Relaxed structures: C14H10N4O4

A uniaxial stress strained C14H10N4O4 along [100]. Positive strain is tensile. The atoms and the rest of the lattice relaxed, so that the only stress is the imposed one.

C14H10N4O4 (P-1), relaxed in r2SCAN+D3(BJ):
{"group": "P-1", "cell": {"a": 3.629, "b": 7.535, "c": 12.233, "alpha": 77.87, "beta": 84.43, "gamma": 83.2}, "sites": [["C", "2i", 0.0453, 0.9015, 0.5325], ["C", "2i", 0.2535, 0.9753, 0.1334], ["C", "2i", 0.3554, 0.6519, 0.1248], ["C", "2i", 0.3651, 0.4293, 0.6685], ["C", "2i", 0.3829, 0.7922, 0.1815], ["C", "2i", 0.4716, 0.4757, 0.1768], ["C", "2i", 0.4725, 0.2481, 0.7136], ["H", "2i", 0.2407, 0.6812, 0.0439], ["H", "2i", 0.2501, 0.4688, 0.5875], ["H", "2i", 0.2751, 0.7606, 0.6642], ["H", "2i", 0.4398, 0.143, 0.6684], ["H", "2i", 0.452, 0.3611, 0.1379], ["N", "2i", 0.1404, 0.1228, 0.0952], ["N", "2i", 0.3933, 0.5637, 0.722], ["O", "2i", 0.0279, 0.23, 0.501], ["O", "2i", 0.205, 0.8972, 0.6245]]}

C14H10N4O4 (P-1), relaxed in rVV10:
{"group": "P-1", "cell": {"a": 3.656, "b": 7.575, "c": 12.098, "alpha": 78.05, "beta": 84.81, "gamma": 84.16}, "sites": [["C", "2i", 0.0487, 0.9019, 0.5326], ["C", "2i", 0.2492, 0.974, 0.1343], ["C", "2i", 0.3396, 0.6523, 0.1221], ["C", "2i", 0.3738, 0.7907, 0.1813], ["C", "2i", 0.3745, 0.4336, 0.6684], ["C", "2i", 0.452, 0.4754, 0.1731], ["C", "2i", 0.4778, 0.2522, 0.7125], ["H", "2i", 0.2221, 0.6835, 0.0401], ["H", "2i", 0.2565, 0.4749, 0.5865], ["H", "2i", 0.2899, 0.7635, 0.6661], ["H", "2i", 0.4257, 0.3624, 0.1322], ["H", "2i", 0.4386, 0.1485, 0.6656], ["N", "2i", 0.1395, 0.122, 0.0966], ["N", "2i", 0.4093, 0.5667, 0.7242], ["O", "2i", 0.0253, 0.2315, 0.5009], ["O", "2i", 0.2167, 0.9, 0.6255]]}

C14H10N4O4 (P-1), relaxed in HSE06+D3(BJ):
{"group": "P-1", "cell": {"a": 3.724, "b": 7.559, "c": 12.368, "alpha": 77.93, "beta": 86.3, "gamma": 82.84}, "sites": [["C", "2i", 0.0468, 0.9016, 0.5322], ["C", "2i", 0.2539, 0.9778, 0.1337], ["C", "2i", 0.3487, 0.6554, 0.1253], ["C", "2i", 0.3631, 0.429, 0.6705], ["C", "2i", 0.3806, 0.7938, 0.1816], ["C", "2i", 0.4656, 0.4792, 0.1766], ["C", "2i", 0.4707, 0.2479, 0.7147], ["H", "2i", 0.2311, 0.6855, 0.0449], ["H", "2i", 0.2454, 0.4693, 0.5901], ["H", "2i", 0.2755, 0.7624, 0.6634], ["H", "2i", 0.4352, 0.144, 0.6695], ["H", "2i", 0.4429, 0.3659, 0.1374], ["N", "2i", 0.1461, 0.1254, 0.0958], ["N", "2i", 0.3949, 0.5616, 0.7236], ["O", "2i", 0.0256, 0.2279, 0.5015], ["O", "2i", 0.2074, 0.8964, 0.6234]]}

C14H10N4O4 (P-1), -0.8% uniaxial strain along [100], relaxed in r2SCAN+D3(BJ):
{"group": "P-1", "cell": {"a": 3.597, "b": 7.531, "c": 12.294, "alpha": 78.15, "beta": 84.5, "gamma": 82.65}, "sites": [["C", "2i", 0.045, 0.9014, 0.5325], ["C", "2i", 0.2533, 0.9761, 0.1332], ["C", "2i", 0.3579, 0.6519, 0.1249], ["C", "2i", 0.3662, 0.4286, 0.6685], ["C", "2i", 0.3833, 0.7927, 0.1814], ["C", "2i", 0.4739, 0.2472, 0.7138], ["C", "2i", 0.474, 0.4755, 0.1771], ["H", "2i", 0.2445, 0.6809, 0.0441], ["H", "2i", 0.2527, 0.4678, 0.5876], ["H", "2i", 0.2735, 0.7605, 0.6642], ["H", "2i", 0.4428, 0.1416, 0.6688], ["H", "2i", 0.4561, 0.3605, 0.1383], ["N", "2i", 0.1397, 0.1239, 0.0948], ["N", "2i", 0.3926, 0.5635, 0.7218], ["O", "2i", 0.0269, 0.23, 0.5013], ["O", "2i", 0.2025, 0.8972, 0.6247]]}

C14H10N4O4 (P-1), -0.8% uniaxial strain along [100], relaxed in rVV10:
{"group": "P-1", "cell": {"a": 3.628, "b": 7.569, "c": 12.165, "alpha": 78.41, "beta": 84.81, "gamma": 83.33}, "sites": [["C", "2i", 0.0462, 0.9019, 0.5329], ["C", "2i", 0.251, 0.9761, 0.1344], ["C", "2i", 0.3468, 0.6537, 0.122], ["C", "2i", 0.3702, 0.4324, 0.669], ["C", "2i", 0.3775, 0.7924, 0.1812], ["C", "2i", 0.4612, 0.4765, 0.1725], ["C", "2i", 0.4757, 0.2505, 0.7127], ["H", "2i", 0.2304, 0.685, 0.0401], ["H", "2i", 0.2535, 0.4738, 0.5872], ["H", "2i", 0.2815, 0.763, 0.6671], ["H", "2i", 0.438, 0.3632, 0.1315], ["H", "2i", 0.4392, 0.1467, 0.6657], ["N", "2i", 0.1398, 0.1245, 0.0966], ["N", "2i", 0.4015, 0.5657, 0.725], ["O", "2i", 0.0273, 0.2314, 0.5007], ["O", "2i", 0.2095, 0.8997, 0.6264]]}

C14H10N4O4 (P-1), -0.8% uniaxial strain along [100], relaxed in HSE06+D3(BJ):
{"group": "P-1", "cell": {"a": 3.697, "b": 7.566, "c": 12.429, "alpha": 78.03, "beta": 86.38, "gamma": 82.35}, "sites": [["C", "2i", 0.0454, 0.9015, 0.5321], ["C", "2i", 0.257, 0.98, 0.1333], ["C", "2i", 0.3499, 0.6572, 0.1255], ["C", "2i", 0.3585, 0.4275, 0.6713], ["C", "2i", 0.3835, 0.7957, 0.1813], ["C", "2i", 0.4663, 0.2461, 0.7155], ["C", "2i", 0.4669, 0.4808, 0.1768], ["H", "2i", 0.2312, 0.6875, 0.0455], ["H", "2i", 0.2395, 0.4678, 0.5913], ["H", "2i", 0.2711, 0.7615, 0.6636], ["H", "2i", 0.4295, 0.1423, 0.6707], ["H", "2i", 0.443, 0.3676, 0.1379], ["N", "2i", 0.1496, 0.1279, 0.0951], ["N", "2i", 0.3918, 0.5602, 0.7239], ["O", "2i", 0.0266, 0.2275, 0.5019], ["O", "2i", 0.2032, 0.8955, 0.6238]]}

C14H10N4O4 (P-1), -1.6% uniaxial strain along [100], relaxed in r2SCAN+D3(BJ):
{"group": "P-1", "cell": {"a": 3.568, "b": 7.529, "c": 12.342, "alpha": 78.21, "beta": 84.57, "gamma": 82.55}, "sites": [["C", "2i", 0.0445, 0.9014, 0.5325], ["C", "2i", 0.2533, 0.9763, 0.1331], ["C", "2i", 0.3603, 0.6519, 0.1248], ["C", "2i", 0.3669, 0.4285, 0.6686], ["C", "2i", 0.3838, 0.7928, 0.1813], ["C", "2i", 0.475, 0.247, 0.7139], ["C", "2i", 0.4768, 0.4754, 0.177], ["H", "2i", 0.2483, 0.6809, 0.044], ["H", "2i", 0.2547, 0.4677, 0.5876], ["H", "2i", 0.2718, 0.7605, 0.6643], ["H", "2i", 0.4456, 0.1414, 0.6688], ["H", "2i", 0.4605, 0.3603, 0.1383], ["N", "2i", 0.1391, 0.1242, 0.0948], ["N", "2i", 0.3913, 0.5635, 0.7219], ["O", "2i", 0.0271, 0.2301, 0.5013], ["O", "2i", 0.2008, 0.8973, 0.6248]]}

C14H10N4O4 (P-1), -1.6% uniaxial strain along [100], relaxed in rVV10:
{"group": "P-1", "cell": {"a": 3.599, "b": 7.568, "c": 12.209, "alpha": 78.5, "beta": 84.97, "gamma": 83.25}, "sites": [["C", "2i", 0.0456, 0.9019, 0.533], ["C", "2i", 0.25, 0.976, 0.1346], ["C", "2i", 0.3482, 0.6535, 0.1219], ["C", "2i", 0.3717, 0.4328, 0.6689], ["C", "2i", 0.377, 0.7922, 0.1813], ["C", "2i", 0.463, 0.4763, 0.1723], ["C", "2i", 0.4777, 0.2509, 0.7125], ["H", "2i", 0.2328, 0.6849, 0.0399], ["H", "2i", 0.256, 0.4743, 0.5871], ["H", "2i", 0.2801, 0.7634, 0.6674], ["H", "2i", 0.4412, 0.3631, 0.1312], ["H", "2i", 0.4425, 0.1472, 0.6654], ["N", "2i", 0.1384, 0.1245, 0.0968], ["N", "2i", 0.401, 0.566, 0.7251], ["O", "2i", 0.0279, 0.2314, 0.5006], ["O", "2i", 0.2078, 0.9001, 0.6266]]}

C14H10N4O4 (P-1), -1.6% uniaxial strain along [100], relaxed in HSE06+D3(BJ):
{"group": "P-1", "cell": {"a": 3.668, "b": 7.579, "c": 12.473, "alpha": 78.18, "beta": 86.63, "gamma": 81.98}, "sites": [["C", "2i", 0.0461, 0.9016, 0.5319], ["C", "2i", 0.2603, 0.9807, 0.1332], ["C", "2i", 0.352, 0.6582, 0.1254], ["C", "2i", 0.357, 0.4273, 0.6712], ["C", "2i", 0.3863, 0.7963, 0.1812], ["C", "2i", 0.4635, 0.2459, 0.7156], ["C", "2i", 0.4677, 0.4817, 0.1768], ["H", "2i", 0.2333, 0.6889, 0.0454], ["H", "2i", 0.2384, 0.468, 0.5911], ["H", "2i", 0.2719, 0.7612, 0.6634], ["H", "2i", 0.4263, 0.1424, 0.6707], ["H", "2i", 0.443, 0.3688, 0.138], ["N", "2i", 0.1531, 0.1288, 0.095], ["N", "2i", 0.3914, 0.5597, 0.7237], ["O", "2i", 0.0247, 0.227, 0.5025], ["O", "2i", 0.2037, 0.8951, 0.6238]]}

C14H10N4O4 (P-1), -2.4% uniaxial strain along [100], relaxed in r2SCAN+D3(BJ):
{"group": "P-1", "cell": {"a": 3.54, "b": 7.533, "c": 12.382, "alpha": 78.46, "beta": 84.68, "gamma": 82.02}, "sites": [["C", "2i", 0.0434, 0.9016, 0.5326], ["C", "2i", 0.2545, 0.9768, 0.1331], ["C", "2i", 0.363, 0.6522, 0.1248], ["C", "2i", 0.3658, 0.4284, 0.6687], ["C", "2i", 0.3851, 0.7931, 0.1814], ["C", "2i", 0.4745, 0.2468, 0.7139], ["C", "2i", 0.4798, 0.4756, 0.1769], ["H", "2i", 0.2515, 0.6813, 0.0439], ["H", "2i", 0.2542, 0.4676, 0.5878], ["H", "2i", 0.2681, 0.7606, 0.6647], ["H", "2i", 0.4462, 0.1412, 0.6688], ["H", "2i", 0.4646, 0.3605, 0.138], ["N", "2i", 0.1406, 0.125, 0.0946], ["N", "2i", 0.3889, 0.5634, 0.7221], ["O", "2i", 0.0274, 0.2297, 0.5015], ["O", "2i", 0.1968, 0.8974, 0.6253]]}

C14H10N4O4 (P-1), -2.4% uniaxial strain along [100], relaxed in rVV10:
{"group": "P-1", "cell": {"a": 3.57, "b": 7.566, "c": 12.269, "alpha": 78.72, "beta": 85.05, "gamma": 82.78}, "sites": [["C", "2i", 0.0445, 0.9019, 0.533], ["C", "2i", 0.2508, 0.977, 0.1343], ["C", "2i", 0.3519, 0.6538, 0.1219], ["C", "2i", 0.3701, 0.4319, 0.6692], ["C", "2i", 0.3787, 0.7929, 0.1812], ["C", "2i", 0.4676, 0.4765, 0.1724], ["C", "2i", 0.4771, 0.2499, 0.7128], ["H", "2i", 0.2373, 0.685, 0.0402], ["H", "2i", 0.2553, 0.4733, 0.5875], ["H", "2i", 0.2758, 0.7631, 0.6677], ["H", "2i", 0.4436, 0.1458, 0.6658], ["H", "2i", 0.4477, 0.3629, 0.1314], ["N", "2i", 0.1385, 0.1257, 0.0965], ["N", "2i", 0.3974, 0.5655, 0.7252], ["O", "2i", 0.028, 0.2313, 0.5009], ["O", "2i", 0.2037, 0.8999, 0.627]]}

C14H10N4O4 (P-1), -2.4% uniaxial strain along [100], relaxed in HSE06+D3(BJ):
{"group": "P-1", "cell": {"a": 3.639, "b": 7.581, "c": 12.522, "alpha": 78.4, "beta": 86.78, "gamma": 81.52}, "sites": [["C", "2i", 0.0455, 0.9016, 0.532], ["C", "2i", 0.2614, 0.9813, 0.1331], ["C", "2i", 0.3545, 0.6585, 0.1254], ["C", "2i", 0.356, 0.4271, 0.6713], ["C", "2i", 0.3877, 0.7967, 0.1812], ["C", "2i", 0.463, 0.2455, 0.7157], ["C", "2i", 0.4706, 0.4818, 0.1768], ["H", "2i", 0.2365, 0.6892, 0.0454], ["H", "2i", 0.2382, 0.4679, 0.5913], ["H", "2i", 0.2696, 0.7612, 0.6636], ["H", "2i", 0.4267, 0.142, 0.6708], ["H", "2i", 0.4469, 0.3688, 0.138], ["N", "2i", 0.1542, 0.1296, 0.0948], ["N", "2i", 0.3894, 0.5596, 0.7238], ["O", "2i", 0.0248, 0.2268, 0.5026], ["O", "2i", 0.2015, 0.8951, 0.624]]}

C14H10N4O4 (P-1), -2.4% uniaxial strain along [100], other dimensions held, relaxed in r2SCAN+D3(BJ):
{"group": "P-1", "cell": {"a": 3.541, "b": 7.524, "c": 12.25, "alpha": 78.0, "beta": 84.47, "gamma": 83.06}, "sites": [["C", "2i", 0.0435, 0.9016, 0.5331], ["C", "2i", 0.2502, 0.9756, 0.1336], ["C", "2i", 0.3574, 0.6522, 0.1236], ["C", "2i", 0.3688, 0.4309, 0.6683], ["C", "2i", 0.381, 0.792, 0.1814], ["C", "2i", 0.4744, 0.4755, 0.1754], ["C", "2i", 0.4773, 0.2492, 0.7131], ["H", "2i", 0.2445, 0.6824, 0.0422], ["H", "2i", 0.2556, 0.4711, 0.5868], ["H", "2i", 0.2718, 0.7613, 0.6659], ["H", "2i", 0.4473, 0.1444, 0.6672], ["H", "2i", 0.4576, 0.3612, 0.1358], ["N", "2i", 0.1354, 0.1237, 0.0958], ["N", "2i", 0.3931, 0.5648, 0.7228], ["O", "2i", 0.0299, 0.2304, 0.5005], ["O", "2i", 0.2001, 0.8983, 0.626]]}

C14H10N4O4 (P-1), -2.4% uniaxial strain along [100], other dimensions held, relaxed in rVV10:
{"group": "P-1", "cell": {"a": 3.571, "b": 7.574, "c": 12.088, "alpha": 78.0, "beta": 84.91, "gamma": 84.29}, "sites": [["C", "2i", 0.0477, 0.9021, 0.5331], ["C", "2i", 0.2478, 0.9742, 0.1346], ["C", "2i", 0.3423, 0.6533, 0.1206], ["C", "2i", 0.374, 0.7905, 0.181], ["C", "2i", 0.3755, 0.4354, 0.6682], ["C", "2i", 0.455, 0.4761, 0.1713], ["C", "2i", 0.4794, 0.2537, 0.7119], ["H", "2i", 0.2257, 0.6856, 0.038], ["H", "2i", 0.2587, 0.4779, 0.5857], ["H", "2i", 0.2882, 0.7636, 0.668], ["H", "2i", 0.4302, 0.3637, 0.1297], ["H", "2i", 0.4416, 0.1507, 0.6642], ["N", "2i", 0.136, 0.1225, 0.0977], ["N", "2i", 0.4082, 0.5673, 0.7251], ["O", "2i", 0.0265, 0.2315, 0.5006], ["O", "2i", 0.2143, 0.9005, 0.627]]}

C14H10N4O4 (P-1), -2.4% uniaxial strain along [100], other dimensions held, relaxed in HSE06+D3(BJ):
{"group": "P-1", "cell": {"a": 3.639, "b": 7.562, "c": 12.363, "alpha": 77.96, "beta": 86.34, "gamma": 82.76}, "sites": [["C", "2i", 0.0448, 0.9018, 0.5326], ["C", "2i", 0.2551, 0.9788, 0.1339], ["C", "2i", 0.3513, 0.6571, 0.124], ["C", "2i", 0.3613, 0.4302, 0.6705], ["C", "2i", 0.3826, 0.7944, 0.1814], ["C", "2i", 0.4681, 0.4804, 0.175], ["C", "2i", 0.4691, 0.2487, 0.7144], ["H", "2i", 0.2337, 0.6885, 0.0432], ["H", "2i", 0.2438, 0.4718, 0.5897], ["H", "2i", 0.272, 0.7625, 0.665], ["H", "2i", 0.4336, 0.1457, 0.6685], ["H", "2i", 0.4454, 0.3679, 0.1352], ["N", "2i", 0.1458, 0.1267, 0.0963], ["N", "2i", 0.3927, 0.5618, 0.7246], ["O", "2i", 0.0289, 0.2277, 0.5013], ["O", "2i", 0.2036, 0.8965, 0.6249]]}
